Relaxed structures: BeAg2SiSe4

In BeAg2SiSe4, one Se atom in 16 was replaced by S, Br or Te. All runs used one cell of 32 atoms, in which the atoms and the lattice relaxed.

S substituting for Se in BeAg2SiSe4 (I-4), 1 in 16, relaxed in HSE06:
32
Lattice="5.8795 5.9057 -0.0141 -5.8782 5.9044 0.0137 -0.0242 5.9047 10.2394" pbc="T T T"
Ag -0.005 5.897 0.015
Se 4.395 7.693 1.238
Se 1.481 9.986 1.221
Se 1.47 4.084 1.268
Se -1.484 7.72 1.252
Si -0.014 2.931 2.578
Ag -2.945 5.895 2.552
Ag 2.947 5.887 2.584
Si 0.01 8.854 2.563
Se -1.162 4.418 3.89
Se -4.725 7.366 3.901
Se 1.144 7.373 3.889
Se -1.09 10.35 3.897
Be -0.021 5.901 5.117
Ag -2.924 8.888 5.119
Ag 2.859 8.93 5.198
Be 0.069 11.79 5.185
Se -1.484 7.038 6.371
Se -4.438 10.661 6.376
S 1.465 10.748 6.388
Se -1.478 12.94 6.353
Ag 0.045 8.924 7.599
Si 2.875 11.803 7.63
Si -2.951 11.806 7.681
Ag -0.046 14.775 7.669
Se 1.765 7.387 8.967
Se -1.808 10.305 8.974
Se 4.008 10.319 8.955
Se 1.758 13.286 8.966
Be 2.893 8.852 10.229
Ag 5.839 11.791 10.197
Be 2.921 14.743 10.211

S substituting for Se in BeAg2SiSe4 (I-4), 1 in 16, relaxed in PBEsol:
32
Lattice="5.771 5.8004 -0.0124 -5.7708 5.8002 0.0112 -0.0207 5.7991 10.285" pbc="T T T"
Be 2.859 2.892 -0.007
Ag -0.012 5.788 0.011
Se -1.471 7.538 1.25
Se 4.301 7.513 1.236
Se 1.468 9.849 1.217
Se 1.452 4.054 1.268
Si -0.016 2.88 2.592
Ag -2.888 5.785 2.565
Ag 2.892 5.779 2.594
Si 0.011 8.695 2.573
Se -1.187 4.347 3.923
Se -4.593 7.225 3.922
Se 1.169 7.23 3.914
Se -1.108 10.182 3.918
Be -0.019 5.796 5.137
Ag -2.865 8.73 5.143
Ag 2.785 8.781 5.244
Be 0.067 11.585 5.205
Se -1.433 6.961 6.398
Se -4.37 10.427 6.395
S 1.428 10.526 6.41
Se -1.448 12.756 6.365
Ag 0.075 8.775 7.612
Si -2.896 11.594 7.714
Si 2.829 11.597 7.67
Ag -0.05 14.508 7.7
Se 1.688 7.264 9.016
Se -1.725 10.101 9.008
Se 3.976 10.122 9.008
Se 1.683 13.062 9.015
Ag 5.735 11.575 10.25
Be -2.898 8.679 10.265

S substituting for Se in BeAg2SiSe4 (I-4), 1 in 16, relaxed in r2SCAN:
32
Lattice="5.8761 5.9075 -0.0114 -5.8751 5.9066 0.0117 -0.0204 5.9073 10.1966" pbc="T T T"
Ag -0.013 5.898 0.016
Se -1.485 7.716 1.248
Se 4.391 7.687 1.235
Se 1.484 10.001 1.215
Se 1.467 4.097 1.263
Ag -2.935 5.893 2.54
Si -0.014 2.933 2.569
Ag 2.951 5.881 2.574
Si 0.014 8.857 2.552
Se -1.173 4.414 3.883
Se -4.709 7.368 3.88
Se 1.156 7.371 3.87
Se -1.093 10.353 3.884
Be -0.021 5.903 5.095
Ag -2.922 8.892 5.098
Ag 2.837 8.937 5.198
Be 0.069 11.802 5.161
Se -1.477 7.054 6.346
Se -4.435 10.656 6.348
Se -1.479 12.958 6.322
S 1.465 10.755 6.362
Ag 0.071 8.929 7.548
Si -2.945 11.809 7.648
Si 2.878 11.812 7.603
Ag -0.043 14.778 7.637
Se 1.756 7.386 8.934
Se -1.789 10.302 8.927
Se 4.015 10.32 8.918
Se 1.75 13.292 8.933
Be -2.95 8.842 10.18
Be 2.892 8.856 10.189
Ag 5.834 11.79 10.16

Br substituting for Se in BeAg2SiSe4 (I-4), 1 in 16, spin-polarized, relaxed in HSE06:
32
Lattice="5.9725 5.8735 0.1249 -5.9351 5.8361 -0.0729 0.1947 5.9008 10.5226" pbc="T T T"
Be -2.949 3.005 0.031
Ag -5.771 5.983 0.022
Be -2.838 8.797 0.037
Se 1.534 4.087 1.284
Se -1.436 7.604 1.309
Se 4.523 7.757 1.413
Se 1.556 9.978 1.437
Si 0.055 2.974 2.632
Ag 2.946 5.948 2.581
Si -0.004 8.803 2.643
Ag -2.891 5.842 2.698
Se -4.803 7.286 3.884
Se -1.288 10.243 3.869
Se -1.047 4.436 4.019
Se 1.154 7.333 3.977
Ag 3.152 8.596 5.084
Be -0.1 11.64 5.11
Be 0.115 5.88 5.335
Ag -2.97 8.659 5.276
Br 1.357 10.518 6.243
Se -4.311 10.616 6.546
Se -1.309 12.887 6.542
Se -1.339 7.011 6.572
Si -2.816 11.773 7.859
Ag 0.077 8.728 7.986
Ag 0.262 14.538 7.988
Si 3.333 11.708 8.204
Se 2.077 7.51 9.244
Se -1.639 10.346 9.229
Se 2.153 13.274 9.422
Se 4.584 10.304 9.528
Ag 0.247 11.763 10.468

Br substituting for Se in BeAg2SiSe4 (I-4), 1 in 16, spin-polarized, relaxed in PBEsol:
32
Lattice="5.8576 5.76 0.1147 -5.8303 5.733 -0.0642 0.1693 5.7903 10.5474" pbc="T T T"
Be -2.888 2.949 0.032
Ag -5.648 5.887 0.011
Be -2.785 8.648 0.04
Se 1.506 4.055 1.272
Se -1.436 7.423 1.31
Se 4.422 7.551 1.393
Se 1.535 9.833 1.426
Si 0.048 2.914 2.637
Ag 2.874 5.842 2.6
Si -0.018 8.646 2.649
Ag -2.858 5.74 2.707
Se -4.676 7.151 3.928
Se -1.318 10.071 3.897
Se -1.084 4.366 4.028
Se 1.147 7.18 3.999
Ag 3.104 8.402 5.078
Be -0.101 11.43 5.136
Ag -2.914 8.513 5.299
Be 0.089 5.762 5.353
Br 1.328 10.26 6.272
Se -1.344 6.9 6.58
Se -4.265 10.375 6.559
Se -1.274 12.688 6.564
Si -2.784 11.555 7.881
Ag 0.027 8.548 8.011
Ag 0.21 14.29 8.017
Si 3.189 11.445 8.184
Se 1.988 7.399 9.258
Se -1.579 10.151 9.27
Se 2.046 13.055 9.413
Se 4.516 10.113 9.547
Ag 0.23 11.574 10.49

Br substituting for Se in BeAg2SiSe4 (I-4), 1 in 16, spin-polarized, relaxed in r2SCAN:
32
Lattice="5.97 5.8597 0.1238 -5.9362 5.8263 -0.0798 0.1986 5.8818 10.4856" pbc="T T T"
Be -2.956 3.003 0.032
Ag -5.759 5.979 0.007
Be -2.835 8.788 0.034
Se 1.539 4.1 1.285
Se -1.439 7.576 1.294
Se 4.526 7.736 1.396
Se 1.552 9.971 1.435
Si 0.059 2.971 2.62
Ag 2.958 5.956 2.581
Si -0.016 8.786 2.628
Ag -2.878 5.828 2.693
Se -4.795 7.267 3.858
Se -1.31 10.221 3.858
Se -1.059 4.42 4.013
Se 1.147 7.312 3.96
Ag 3.156 8.542 5.04
Be -0.096 11.609 5.088
Be 0.108 5.864 5.32
Ag -2.985 8.625 5.26
Br 1.366 10.473 6.211
Se -1.347 7.003 6.549
Se -4.313 10.587 6.515
Se -1.301 12.868 6.513
Si -2.816 11.75 7.822
Ag 0.077 8.708 7.964
Ag 0.271 14.495 7.952
Si 3.328 11.668 8.175
Se 2.075 7.505 9.206
Se -1.637 10.32 9.191
Se 2.141 13.239 9.385
Se 4.603 10.278 9.493
Ag 0.247 11.722 10.409

Te substituting for Se in BeAg2SiSe4 (I-4), 1 in 16, relaxed in HSE06:
32
Lattice="5.9515 5.9148 0.0256 -5.9531 5.9164 -0.0233 0.0433 5.9177 10.3458" pbc="T T T"
Be -2.985 2.991 0.019
Ag -5.936 5.942 0.023
Be -2.946 8.881 -0.005
Se 1.508 4.115 1.229
Se -1.489 7.729 1.255
Se 4.465 7.774 1.282
Se 1.496 10.034 1.306
Ag 2.975 5.936 2.547
Si 0.022 2.992 2.56
Ag -2.958 5.926 2.603
Si -0.012 8.876 2.58
Se -1.111 4.464 3.894
Se -4.827 7.398 3.861
Se 1.137 7.375 3.877
Se -1.211 10.348 3.87
Ag 3.058 8.782 5.075
Be -0.096 11.864 5.077
Be 0.032 5.919 5.18
Ag -2.991 8.823 5.177
Se -1.43 7.074 6.443
Te 1.482 10.593 6.407
Se -4.44 10.699 6.423
Se -1.462 12.988 6.442
Si -2.954 11.836 7.755
Si 3.083 11.849 7.842
Ag 0.067 14.758 7.769
Ag -0.018 8.799 7.866
Se 1.894 7.401 9.128
Se -1.812 10.369 9.098
Se 4.232 10.352 9.142
Se 1.904 13.337 9.131
Ag 0.042 11.843 10.317

Te substituting for Se in BeAg2SiSe4 (I-4), 1 in 16, relaxed in PBEsol:
32
Lattice="5.8471 5.8095 0.0239 -5.8461 5.8085 -0.021 0.04 5.8116 10.3904" pbc="T T T"
Be -2.933 2.94 0.025
Ag -5.835 5.834 0.021
Be -2.889 8.723 -0.006
Se 1.495 4.088 1.223
Se -1.473 7.548 1.253
Se 4.375 7.592 1.279
Se 1.484 9.903 1.31
Si 0.025 2.94 2.57
Ag -2.902 5.827 2.618
Ag 2.926 5.832 2.559
Si -0.012 8.718 2.593
Se -1.136 4.395 3.917
Se 1.156 7.223 3.899
Se -4.699 7.252 3.891
Se -1.238 10.17 3.899
Ag 3.006 8.615 5.085
Be -0.097 11.652 5.1
Be 0.028 5.808 5.205
Ag -2.938 8.66 5.201
Te 1.441 10.361 6.427
Se -4.372 10.46 6.444
Se -1.396 6.987 6.461
Se -1.419 12.797 6.467
Si -2.9 11.62 7.788
Ag 0.069 14.492 7.803
Ag -0.026 8.633 7.913
Si 3.024 11.637 7.871
Se 1.82 7.279 9.177
Se -1.736 10.171 9.152
Se 4.201 10.151 9.18
Se 1.828 13.115 9.175
Ag 0.045 11.637 10.36

Te substituting for Se in BeAg2SiSe4 (I-4), 1 in 16, relaxed in r2SCAN:
32
Lattice="5.9537 5.9121 0.0271 -5.9548 5.9133 -0.0263 0.0476 5.9134 10.305" pbc="T T T"
Be -2.989 2.993 0.02
Ag -5.945 5.939 0.021
Be -2.945 8.879 -0.008
Se 1.512 4.128 1.224
Se -1.489 7.718 1.246
Se 4.467 7.766 1.276
Se 1.496 10.044 1.304
Si 0.026 2.993 2.548
Ag 2.986 5.937 2.536
Ag -2.95 5.925 2.594
Si -0.013 8.873 2.569
Se -4.819 7.391 3.839
Se -1.118 4.462 3.88
Se 1.145 7.365 3.854
Se -1.225 10.341 3.857
Ag 3.057 8.77 5.039
Be -0.097 11.857 5.056
Be 0.033 5.917 5.16
Ag -2.997 8.809 5.155
Se -1.425 7.083 6.417
Te 1.485 10.573 6.382
Se -4.438 10.686 6.393
Se -1.459 12.994 6.414
Si -2.952 11.83 7.722
Ag 0.081 14.744 7.736
Si 3.089 11.842 7.811
Ag -0.013 8.789 7.852
Se 1.891 7.395 9.1
Se 4.251 10.343 9.103
Se -1.802 10.362 9.061
Se 1.9 13.329 9.099
Ag 0.043 11.834 10.273
